Crystal record: GeSc2S2Te2 (Imm2)

GeSc2S2Te2 was derived from GeSb2S2Te2 (Imm2; itself made from GeSb2Te4 by substitution) by replacing Sb by Sc.

We optimised the atoms and lattice with plane-wave PBE in GPAW, keeping the symmetry. For comparison we relaxed it with the machine-learned potential PET-OMat-S.

Computing times, on virtual CPUs of a shared server
Method | k-points | One run
PBE (GPAW) | 6×6×6 | 7.1 min on 2 CPUs
PET-OMat-S | n/a | under 1 s on 1 CPU
One run is the wall time to compute the 7-atom cell from scratch, at fixed geometry with those k-points, plus any analysis of its bands, orbitals and charges, which differs between methods.

A machine-learned potential finds that this structure, once disturbed, distorts and gains at least 16 meV per atom. The formation energy's elemental references include the S8 molecule.

Orthorhombic, Imm2 (No. 44), with a = 5.502 Å, b = 5.754 Å, c = 11.144 Å
S 2b (1/2, 0, 0.4843), 2a (0, 0, 0.2558)
Ge 2a (0, 0, 0.0357)
Sc 2a (0, 0, 0.4865), 2b (1/2, 0, 0.2579)
Te 2b (0, 1/2, 0.4893), 2a (0, 0, 0.7406)

Sc has 3 S at 2.52 to 2.75 and 3 Te at 2.83 to 2.99 Å; Ge has 1 S at 2.45 and 2 Te at 2.80 Å.

Formation energy (eV/atom): PBE gives −1.019, PET-OMat-S gives −1.011
Volume per atom (Å³): PBE gives 25.20, PET-OMat-S gives 25.32

It has no band gap in PBE.

At 0 K, PET-OMat-S finds it unstable, with imaginary vibration at the zone centre (down to 117i cm⁻¹).